Relaxed structures: BaScAuS3

One point defect at a time was put into BaScAuS3: S vacancy (next to 1 Au and 2 Sc); Au vacancy. The perfect cell has 48 atoms. Its lattice was held, and the atoms relaxed.

BaScAuS3 (P21/m), relaxed in r2SCAN:
{"group": "P2_1/m", "cell": {"a": 8.078, "b": 3.964, "c": 9.139, "beta": 107.8}, "sites": [["Au", "2e", 0.1188, 0.75, 0.5877], ["Ba", "2e", 0.2202, 0.75, 0.2512], ["S", "2e", 0.1094, 0.75, 0.8617], ["S", "2e", 0.2889, 0.25, 0.5474], ["S", "2e", 0.4526, 0.25, 0.137], ["Sc", "2e", 0.3238, 0.25, 0.8434]]}

BaScAuS3 (P21/m), relaxed in PBEsol:
{"group": "P2_1/m", "cell": {"a": 7.943, "b": 3.912, "c": 8.991, "beta": 107.39}, "sites": [["Au", "2e", 0.1138, 0.75, 0.5942], ["Ba", "2e", 0.2182, 0.75, 0.2522], ["S", "2e", 0.1084, 0.75, 0.8679], ["S", "2e", 0.2848, 0.25, 0.5458], ["S", "2e", 0.4533, 0.25, 0.1399], ["Sc", "2e", 0.3229, 0.25, 0.8443]]}

A neutral S vacancy (next to 1 Au and 2 Sc) in BaScAuS3 (P21/m), 48-atom cell, relaxed in r2SCAN:
47
Lattice="5.2281 0 8.7358 -8.0776 7.9272 -0.0523 -8.0776 -7.9272 -0.0523" pbc="T T T"
Sc -11.197 2.973 0.88
S -12.872 0.999 1.006
S -9.352 0.97 1.016
S -9.352 4.975 1.016
S -9.366 -2.993 1.11
S -4.795 -2.981 1.059
S -4.811 1.022 1.133
S -4.811 4.923 1.133
S -1.289 1.011 1.163
Sc -2.986 2.973 1.224
Sc -11.101 -1.081 1.308
Sc -3.023 -0.901 1.36
Ba -7.04 -1.023 2.035
Ba -7.04 6.969 2.035
Ba -7.077 2.973 2.109
Ba -6.9 -4.954 2.296
Au -10.414 1.507 3.141
Au -2.336 -3.489 3.194
S -11.618 -1.076 3.835
S -3.541 -0.906 3.887
S -3.123 2.973 3.951
S -3.997 -4.954 4.117
Au -9.305 -3.534 4.351
Au -1.228 1.552 4.403
Au -1.315 -1.377 4.649
Au -9.393 -0.605 4.597
S -7.128 -2.788 4.695
S -7.455 0.849 4.663
S 0.95 0.806 4.747
S -7.455 5.097 4.663
Au -8.686 2.973 5.042
Ba -3.942 0.933 6.333
Ba -3.942 5.012 6.333
Ba -3.904 -6.936 6.488
Ba -3.904 -2.973 6.488
Sc -7.741 -2.799 7.186
Sc 0.336 0.817 7.238
Sc -7.94 0.944 7.211
S -6.114 2.973 7.174
Sc 0.137 -2.926 7.263
S -6.207 -4.954 7.391
S -1.559 -4.954 7.433
S -9.621 -1.023 7.394
S -1.543 -0.959 7.446
Au -1.549 2.973 7.438
S -6.091 -0.952 7.461
S 1.987 -1.029 7.514

A neutral S vacancy (next to 1 Au and 2 Sc) in BaScAuS3 (P21/m), 48-atom cell, relaxed in PBEsol:
47
Lattice="5.1698 0 8.6316 -7.9422 7.8247 -0.0788 -7.9422 -7.8247 -0.0788" pbc="T T T"
S -9.206 0.981 0.928
S -9.206 4.887 0.928
S -9.214 -2.952 1.022
S -12.701 0.935 0.984
S -4.758 -2.891 1.063
S -4.752 1.002 1.084
S -1.271 0.996 1.101
Sc -11.031 2.934 1.062
S -4.752 4.866 1.084
Sc -10.931 -1.042 1.216
Sc -2.954 2.934 1.158
Sc -2.989 -0.914 1.295
Ba -6.978 -0.976 1.993
Ba -6.981 2.934 2.022
Ba -6.978 6.844 1.993
Ba -6.852 -4.89 2.1
Au -10.099 1.258 3.192
Au -2.157 -3.214 3.271
S -3.793 -4.89 3.787
S -11.294 -1.039 3.754
S -3.351 -0.917 3.833
S -3.111 2.934 3.858
Au -9.157 -3.493 4.215
Au -1.215 1.536 4.293
S -6.97 -2.761 4.55
S 0.972 0.805 4.629
S -7.212 0.904 4.574
S -7.212 4.964 4.574
Au -9.049 -0.721 4.79
Au -1.106 -1.235 4.869
Au -8.587 2.934 4.936
Ba -3.898 0.948 6.235
Ba -3.898 4.92 6.235
Ba -3.848 -6.831 6.301
Ba -3.848 -2.95 6.301
Sc -7.627 -2.749 7.027
Sc 0.316 0.793 7.106
Sc -7.781 0.971 7.095
S -6.111 -4.89 7.209
Sc 0.162 -2.927 7.174
S -6.027 2.934 7.196
S -1.574 -4.89 7.328
S -9.498 -1.006 7.28
S -5.974 -0.939 7.291
Au -1.516 2.934 7.277
S -1.556 -0.95 7.359
S 1.968 -1.017 7.37

A neutral Au vacancy in BaScAuS3 (P21/m), 48-atom cell, relaxed in r2SCAN:
47
Lattice="5.2281 0 8.7358 -8.0776 7.9272 -0.0523 -8.0776 -7.9272 -0.0523" pbc="T T T"
S -9.384 -2.977 1.102
S -12.92 0.945 1.108
S -9.44 1.01 1.141
S -9.439 4.941 1.141
S -4.842 -2.921 1.16
Sc -11.128 -1.039 1.235
S -4.799 0.996 1.189
S -1.306 1.001 1.155
Sc -11.205 2.975 1.21
S -4.799 4.955 1.188
Sc -3.05 -0.937 1.288
Sc -3.011 2.976 1.29
Ba -7.052 2.976 1.924
Ba -7.093 -0.981 2.065
Ba -7.092 6.932 2.065
Ba -7.017 -4.952 2.165
Au -10.496 1.218 3.635
Au -2.418 -3.194 3.687
S -3.973 -4.952 3.83
S -11.417 -1.09 3.88
S -3.338 -0.887 3.932
S -3.376 2.976 3.912
Au -9.526 -3.536 4.138
Au -1.449 1.559 4.189
S -7.353 -2.836 4.708
Au -8.684 2.978 4.727
Au -1.016 -1.245 4.838
Au -9.096 -0.732 4.785
S -7.328 0.948 4.765
S 0.723 0.859 4.761
S -7.326 5.004 4.765
Ba -3.907 0.998 6.524
Ba -3.907 4.953 6.524
Ba -3.926 -6.942 6.607
Ba -3.925 -2.962 6.607
Sc -7.918 -2.997 7.267
Sc -7.915 0.971 7.314
Sc 0.16 1.021 7.32
S -6.163 -4.952 7.423
S -1.554 -4.952 7.43
Sc 0.163 -2.947 7.367
S -9.653 -1.009 7.448
S -6.148 -0.996 7.434
S -6.16 2.975 7.427
S -1.575 -0.968 7.5
S 1.93 -0.98 7.487
S -1.558 2.975 7.496
